Relaxed structures: PtNi2Ge4

In PtNi2Ge4, every Pt atom was replaced by Ru, Pd or Ir. Each began in the structure of PtNi2Ge4, and the atoms and the lattice relaxed within its symmetry.

PtNi2Ge4 (R-3m), relaxed in LDA (VASP):
{"group": "R-3m", "cell": {"a": 3.789, "c": 25.17}, "sites": [["Ge", "6c", 0, 0, 0.1975], ["Ge", "6c", 0, 0, 0.3869], ["Ni", "6c", 0, 0, 0.101], ["Pt", "3a", 0, 0, 0]]}

PtNi2Ge4 (R-3m), relaxed in BEEF-vdW (VASP):
{"group": "R-3m", "cell": {"a": 3.885, "c": 25.91}, "sites": [["Ge", "6c", 0, 0, 0.1969], ["Ge", "6c", 0, 0, 0.3866], ["Ni", "6c", 0, 0, 0.1009], ["Pt", "3a", 0, 0, 0]]}

RuNi2Ge4 (R-3m), unstable to distortion according to a learned potential, relaxed in LDA (VASP):
{"group": "R-3m", "cell": {"a": 3.694, "c": 25.869}, "sites": [["Ge", "6c", 0, 0, 0.1967], ["Ge", "6c", 0, 0, 0.3837], ["Ni", "6c", 0, 0, 0.0997], ["Ru", "3a", 0, 0, 0]]}

RuNi2Ge4 (R-3m), unstable to distortion according to a learned potential, relaxed in BEEF-vdW (VASP):
{"group": "R-3m", "cell": {"a": 3.782, "c": 26.586}, "sites": [["Ge", "6c", 0, 0, 0.1961], ["Ge", "6c", 0, 0, 0.3829], ["Ni", "6c", 0, 0, 0.0995], ["Ru", "3a", 0, 0, 0]]}

RuNi2Ge4 (R-3m), unstable to distortion according to a learned potential, relaxed in r2SCAN+rVV10 (our DFT code):
{"group": "R-3m", "cell": {"a": 3.711, "c": 26.042}, "sites": [["Ge", "6c", 0, 0, 0.196], ["Ge", "6c", 0, 0, 0.384], ["Ni", "6c", 0, 0, 0.1], ["Ru", "3a", 0, 0, 0]]}

PdNi2Ge4 (R-3m), relaxed in LDA (VASP):
{"group": "R-3m", "cell": {"a": 3.776, "c": 25.113}, "sites": [["Ge", "6c", 0, 0, 0.1981], ["Ge", "6c", 0, 0, 0.3882], ["Ni", "6c", 0, 0, 0.1009], ["Pd", "3a", 0, 0, 0]]}

PdNi2Ge4 (R-3m), relaxed in BEEF-vdW (VASP):
{"group": "R-3m", "cell": {"a": 3.879, "c": 25.886}, "sites": [["Ge", "6c", 0, 0, 0.1976], ["Ge", "6c", 0, 0, 0.389], ["Ni", "6c", 0, 0, 0.1012], ["Pd", "3a", 0, 0, 0]]}

PdNi2Ge4 (R-3m), relaxed in r2SCAN+rVV10 (our DFT code):
{"group": "R-3m", "cell": {"a": 3.795, "c": 25.299}, "sites": [["Ge", "6c", 0, 0, 0.1976], ["Ge", "6c", 0, 0, 0.3893], ["Ni", "6c", 0, 0, 0.1012], ["Pd", "3a", 0, 0, 0]]}

IrNi2Ge4 (R-3m), relaxed in LDA (VASP):
{"group": "R-3m", "cell": {"a": 3.746, "c": 25.511}, "sites": [["Ge", "6c", 0, 0, 0.1973], ["Ge", "6c", 0, 0, 0.3833], ["Ir", "3a", 0, 0, 0], ["Ni", "6c", 0, 0, 0.1003]]}

IrNi2Ge4 (R-3m), relaxed in BEEF-vdW (VASP):
{"group": "R-3m", "cell": {"a": 3.835, "c": 26.192}, "sites": [["Ge", "6c", 0, 0, 0.1966], ["Ge", "6c", 0, 0, 0.3823], ["Ir", "3a", 0, 0, 0], ["Ni", "6c", 0, 0, 0.0999]]}

IrNi2Ge4 (R-3m), relaxed in r2SCAN+rVV10 (our DFT code):
{"group": "R-3m", "cell": {"a": 3.761, "c": 25.644}, "sites": [["Ge", "6c", 0, 0, 0.1966], ["Ge", "6c", 0, 0, 0.383], ["Ir", "3a", 0, 0, 0], ["Ni", "6c", 0, 0, 0.1004]]}

IrNi2Ge4 (R-3m), relaxed in HSE06 (our DFT code):
{"group": "R-3m", "cell": {"a": 3.76, "c": 25.751}, "sites": [["Ge", "6c", 0, 0, 0.1963], ["Ge", "6c", 0, 0, 0.3828], ["Ir", "3a", 0, 0, 0], ["Ni", "6c", 0, 0, 0.1003]]}
